Relaxed structures: MnPdCo2

A uniaxial stress strained MnPdCo2 along [001]. Positive strain is tensile. The atoms and the rest of the lattice relaxed, so that the only stress is the imposed one.

MnPdCo2 (P4mm), -0.75% uniaxial strain along [001], spin-polarized, relaxed in PBE (VASP):
{"group": "P4mm", "cell": {"a": 2.799, "c": 12.997}, "sites": [["Co", "1a", 0, 0, 0.2569], ["Co", "1a", 0, 0, 0.4855], ["Co", "1b", 0.5, 0.5, 0.1512], ["Co", "1b", 0.5, 0.5, 0.8786], ["Mn", "1b", 0.5, 0.5, 0.3745], ["Mn", "1b", 0.5, 0.5, 0.6006], ["Pd", "1a", 0, 0, 0.0119], ["Pd", "1a", 0, 0, 0.7409]]}

MnPdCo2 (P4mm), +0.75% uniaxial strain along [001], spin-polarized, relaxed in PBE (VASP):
{"group": "P4mm", "cell": {"a": 2.779, "c": 13.194}, "sites": [["Co", "1a", 0, 0, 0.2576], ["Co", "1a", 0, 0, 0.4848], ["Co", "1b", 0.5, 0.5, 0.1511], ["Co", "1b", 0.5, 0.5, 0.8784], ["Mn", "1b", 0.5, 0.5, 0.3745], ["Mn", "1b", 0.5, 0.5, 0.6002], ["Pd", "1a", 0, 0, 0.0119], ["Pd", "1a", 0, 0, 0.7414]]}

MnPdCo2 (P4mm), +1.5% uniaxial strain along [001], spin-polarized, relaxed in PBE (VASP):
{"group": "P4mm", "cell": {"a": 2.768, "c": 13.292}, "sites": [["Co", "1a", 0, 0, 0.2578], ["Co", "1a", 0, 0, 0.4844], ["Co", "1b", 0.5, 0.5, 0.151], ["Co", "1b", 0.5, 0.5, 0.8784], ["Mn", "1b", 0.5, 0.5, 0.3745], ["Mn", "1b", 0.5, 0.5, 0.6001], ["Pd", "1a", 0, 0, 0.012], ["Pd", "1a", 0, 0, 0.7419]]}

MnPdCo2 (P4mm), +1.5% uniaxial strain along [001], other dimensions held, spin-polarized, relaxed in PBE (VASP):
{"group": "P4mm", "cell": {"a": 2.789, "c": 13.292}, "sites": [["Co", "1a", 0, 0, 0.2573], ["Co", "1a", 0, 0, 0.4848], ["Co", "1b", 0.5, 0.5, 0.1513], ["Co", "1b", 0.5, 0.5, 0.8784], ["Mn", "1b", 0.5, 0.5, 0.3747], ["Mn", "1b", 0.5, 0.5, 0.6], ["Pd", "1a", 0, 0, 0.0119], ["Pd", "1a", 0, 0, 0.7414]]}
